Relaxed structures: Bi2Sb2S3Se3

In Bi2Sb2S3Se3, every Bi atom was replaced by As or In. Each began in the structure of Bi2Sb2S3Se3, and the atoms and the lattice relaxed within its symmetry.

Bi2Sb2S3Se3 (R3m), relaxed in r2SCAN+D3(BJ) (our DFT code):
{"group": "R3m", "cell": {"a": 4.016, "c": 57.118}, "sites": [["Bi", "3a", 0, 0, 0.2987], ["Bi", "3a", 0, 0, 0.8009], ["S", "3a", 0, 0, 0.3904], ["S", "3a", 0, 0, 0.6069], ["S", "3a", 0, 0, 0.8923], ["Sb", "3a", 0, 0, 0.2021], ["Sb", "3a", 0, 0, 0.7], ["Se", "3a", 0, 0, 0.0004], ["Se", "3a", 0, 0, 0.1059], ["Se", "3a", 0, 0, 0.5025]]}

Bi2Sb2S3Se3 (R3m), relaxed in rVV10 (our DFT code):
{"group": "R3m", "cell": {"a": 4.104, "c": 56.551}, "sites": [["Bi", "3a", 0, 0, 0.2], ["Bi", "3a", 0, 0, 0.7023], ["S", "3a", 0, 0, 0.1061], ["S", "3a", 0, 0, 0.3946], ["S", "3a", 0, 0, 0.608], ["Sb", "3a", 0, 0, 0.2991], ["Sb", "3a", 0, 0, 0.7969], ["Se", "3a", 0, 0, 0.4975], ["Se", "3a", 0, 0, 0.8958], ["Se", "3a", 0, 0, 0.9997]]}

Bi2Sb2S3Se3 (R3m), relaxed in HSE06+D3(BJ) (our DFT code):
{"group": "R3m", "cell": {"a": 3.967, "c": 55.306}, "sites": [["Bi", "3a", 0, 0, 0.1998], ["Bi", "3a", 0, 0, 0.7019], ["S", "3a", 0, 0, 0.1065], ["S", "3a", 0, 0, 0.3943], ["S", "3a", 0, 0, 0.6083], ["Sb", "3a", 0, 0, 0.2993], ["Sb", "3a", 0, 0, 0.7973], ["Se", "3a", 0, 0, 0.4975], ["Se", "3a", 0, 0, 0.8957], ["Se", "3a", 0, 0, 0.9994]]}

Bi2Sb2S3Se3 (R3m), relaxed in LDA (CP2K):
{"group": "R3m", "cell": {"a": 3.993, "c": 54.148}, "sites": [["Bi", "3a", 0, 0, 0.2002], ["Bi", "3a", 0, 0, 0.7027], ["S", "3a", 0, 0, 0.1044], ["S", "3a", 0, 0, 0.3964], ["S", "3a", 0, 0, 0.6067], ["Sb", "3a", 0, 0, 0.2991], ["Sb", "3a", 0, 0, 0.7966], ["Se", "3a", 0, 0, 0.4972], ["Se", "3a", 0, 0, 0.8971], ["Se", "3a", 0, 0, 0.9997]]}

As2Sb2S3Se3 (R3m), unstable to distortion according to a learned potential, relaxed in rVV10 (our DFT code):
{"group": "R3m", "cell": {"a": 3.92, "c": 55.49}, "sites": [["As", "3a", 0, 0, 0.2979], ["As", "3a", 0, 0, 0.8003], ["S", "3a", 0, 0, 0.3931], ["S", "3a", 0, 0, 0.6086], ["S", "3a", 0, 0, 0.8951], ["Sb", "3a", 0, 0, 0.2018], ["Sb", "3a", 0, 0, 0.6995], ["Se", "3a", 0, 0, 0.1075], ["Se", "3a", 0, 0, 0.4992], ["Se", "3a", 0, 0, 0.997]]}

As2Sb2S3Se3 (R3m), unstable to distortion according to a learned potential, relaxed in HSE06+D3(BJ) (our DFT code):
{"group": "R3m", "cell": {"a": 3.768, "c": 54.368}, "sites": [["As", "3a", 0, 0, 0.1993], ["As", "3a", 0, 0, 0.7015], ["S", "3a", 0, 0, 0.1054], ["S", "3a", 0, 0, 0.3908], ["S", "3a", 0, 0, 0.6071], ["Sb", "3a", 0, 0, 0.3008], ["Sb", "3a", 0, 0, 0.7989], ["Se", "3a", 0, 0, 0.0032], ["Se", "3a", 0, 0, 0.5011], ["Se", "3a", 0, 0, 0.892]]}

As2Sb2S3Se3 (R3m), unstable to distortion according to a learned potential, relaxed in LDA (CP2K):
{"group": "R3m", "cell": {"a": 3.803, "c": 53.078}, "sites": [["As", "3a", 0, 0, 0.1998], ["As", "3a", 0, 0, 0.7024], ["S", "3a", 0, 0, 0.1032], ["S", "3a", 0, 0, 0.3927], ["S", "3a", 0, 0, 0.6055], ["Sb", "3a", 0, 0, 0.3005], ["Sb", "3a", 0, 0, 0.798], ["Se", "3a", 0, 0, 0.0036], ["Se", "3a", 0, 0, 0.5009], ["Se", "3a", 0, 0, 0.8934]]}

In2Sb2S3Se3 (R3m), relaxed in rVV10 (our DFT code):
{"group": "R3m", "cell": {"a": 4.026, "c": 55.094}, "sites": [["In", "3a", 0, 0, 0.2972], ["In", "3a", 0, 0, 0.7998], ["S", "3a", 0, 0, 0.3918], ["S", "3a", 0, 0, 0.609], ["S", "3a", 0, 0, 0.8944], ["Sb", "3a", 0, 0, 0.2024], ["Sb", "3a", 0, 0, 0.6999], ["Se", "3a", 0, 0, 0.1081], ["Se", "3a", 0, 0, 0.4999], ["Se", "3a", 0, 0, 0.9975]]}

In2Sb2S3Se3 (R3m), relaxed in HSE06+D3(BJ) (our DFT code):
{"group": "R3m", "cell": {"a": 3.893, "c": 53.932}, "sites": [["In", "3a", 0, 0, 0.1999], ["In", "3a", 0, 0, 0.7022], ["S", "3a", 0, 0, 0.1064], ["S", "3a", 0, 0, 0.3904], ["S", "3a", 0, 0, 0.6086], ["Sb", "3a", 0, 0, 0.3004], ["Sb", "3a", 0, 0, 0.7982], ["Se", "3a", 0, 0, 0.0023], ["Se", "3a", 0, 0, 0.5001], ["Se", "3a", 0, 0, 0.8915]]}

In2Sb2S3Se3 (R3m), relaxed in LDA (CP2K):
{"group": "R3m", "cell": {"a": 3.918, "c": 52.969}, "sites": [["In", "3a", 0, 0, 0.2002], ["In", "3a", 0, 0, 0.7029], ["S", "3a", 0, 0, 0.1046], ["S", "3a", 0, 0, 0.3917], ["S", "3a", 0, 0, 0.6073], ["Sb", "3a", 0, 0, 0.3003], ["Sb", "3a", 0, 0, 0.7976], ["Se", "3a", 0, 0, 0.0028], ["Se", "3a", 0, 0, 0.5001], ["Se", "3a", 0, 0, 0.8924]]}

In2Sb2S3Se3 (R3m), held on the lattice of Bi2Sb2S3Se3, relaxed in r2SCAN+D3(BJ) (our DFT code):
{"group": "R3m", "cell": {"a": 4.015, "c": 57.121}, "sites": [["In", "3a", 0, 0, 0.2994], ["In", "3a", 0, 0, 0.8017], ["S", "3a", 0, 0, 0.3879], ["S", "3a", 0, 0, 0.6129], ["S", "3a", 0, 0, 0.8903], ["Sb", "3a", 0, 0, 0.2002], ["Sb", "3a", 0, 0, 0.6978], ["Se", "3a", 0, 0, 0.112], ["Se", "3a", 0, 0, 0.5], ["Se", "3a", 0, 0, 0.9978]]}

In2Sb2S3Se3 (R3m), held on the lattice of Bi2Sb2S3Se3, relaxed in rVV10 (our DFT code):
{"group": "R3m", "cell": {"a": 4.104, "c": 56.56}, "sites": [["In", "3a", 0, 0, 0.2981], ["In", "3a", 0, 0, 0.8006], ["S", "3a", 0, 0, 0.3897], ["S", "3a", 0, 0, 0.6109], ["S", "3a", 0, 0, 0.8923], ["Sb", "3a", 0, 0, 0.2016], ["Sb", "3a", 0, 0, 0.699], ["Se", "3a", 0, 0, 0.1101], ["Se", "3a", 0, 0, 0.5002], ["Se", "3a", 0, 0, 0.9977]]}

In2Sb2S3Se3 (R3m), held on the lattice of Bi2Sb2S3Se3, relaxed in HSE06+D3(BJ) (our DFT code):
{"group": "R3m", "cell": {"a": 3.967, "c": 55.321}, "sites": [["In", "3a", 0, 0, 0.2988], ["In", "3a", 0, 0, 0.8008], ["S", "3a", 0, 0, 0.3894], ["S", "3a", 0, 0, 0.6117], ["S", "3a", 0, 0, 0.8915], ["Sb", "3a", 0, 0, 0.2007], ["Sb", "3a", 0, 0, 0.6987], ["Se", "3a", 0, 0, 0.1104], ["Se", "3a", 0, 0, 0.4999], ["Se", "3a", 0, 0, 0.998]]}

In2Sb2S3Se3 (R3m), held on the lattice of Bi2Sb2S3Se3, relaxed in LDA (CP2K):
{"group": "R3m", "cell": {"a": 3.993, "c": 54.147}, "sites": [["In", "3a", 0, 0, 0.1991], ["In", "3a", 0, 0, 0.7024], ["S", "3a", 0, 0, 0.1063], ["S", "3a", 0, 0, 0.3901], ["S", "3a", 0, 0, 0.6097], ["Sb", "3a", 0, 0, 0.3016], ["Sb", "3a", 0, 0, 0.7982], ["Se", "3a", 0, 0, 0.0029], ["Se", "3a", 0, 0, 0.4996], ["Se", "3a", 0, 0, 0.8901]]}
